Relaxed structures: Zn5S4Te

The amount of I in Zn5S4Te was varied, by putting it in place of one S atom (site 1 of 2) in cells of 20 and 10 atoms. In each cell the atoms and the lattice relaxed.

I substituting for S (site 1 of 2) in Zn5S4Te (I-4m2), 12.5% I, relaxed in PBEsol (VASP):
20
Lattice="3.9743 3.9574 0 3.9723 -3.9555 0 -1.9871 -1.9787 -13.9861" pbc="T T T"
S 1.986 -3.956 -12.786
S 1.987 0 -12.783
Zn 3.971 -3.295 -11.803
Zn 3.974 -0.659 -11.803
I 0 -1.978 -10.052
S 3.973 -1.977 -9.824
Zn 2.144 -1.975 -8.435
Zn 5.802 -1.979 -8.435
Te 1.987 0 -6.815
Te 5.96 0.001 -6.821
Zn -0.004 -0.016 -5.164
Zn 3.977 0.016 -5.164
S 3.973 -1.977 -3.917
S 3.974 1.979 -3.894
Zn 1.994 -1.977 -2.63
Zn 5.952 -1.978 -2.63
S 1.987 0 -1.368
S 5.96 0.001 -1.385
Zn 0.003 -0.002 -0.081
Zn 3.97 0.003 -0.081

I substituting for S (site 1 of 2) in Zn5S4Te (I-4m2), 25% I, spin-polarized, relaxed in PBEsol (VASP):
10
Lattice="0 -3.9738 0 -3.9726 0 0 1.9863 -1.9869 -15.1128" pbc="T T T"
S -1.986 -3.974 -14.118
Zn 0 -3.974 -12.923
I 0 -1.987 -11.123
Zn -1.986 -1.987 -8.721
Te -1.986 -3.974 -7.019
Zn 0 -3.974 -5.351
S 0 -1.987 -4.074
Zn -1.986 -1.987 -2.828
S -1.986 -3.974 -1.542
Zn 0 -3.974 -0.308
